Relaxed structures: Cu3Zn

In Cu3Zn, every Cu atom was replaced by Pd, Ag or Au. Each began in the structure of Cu3Zn, and the atoms and the lattice relaxed within its symmetry.

Pd3Zn (R-3m), relaxed in LDA (VASP):
{"group": "R-3m", "cell": {"a": 2.747, "c": 25.484}, "sites": [["Pd", "3b", 0, 0, 0.5], ["Pd", "6c", 0, 0, 0.2548], ["Zn", "3a", 0, 0, 0]]}

Pd3Zn (R-3m), held on the lattice of Cu3Zn, relaxed in LDA (VASP):
{"group": "R-3m", "cell": {"a": 2.541, "c": 24.564}, "sites": [["Pd", "3b", 0, 0, 0.5], ["Pd", "6c", 0, 0, 0.2544], ["Zn", "3a", 0, 0, 0]]}
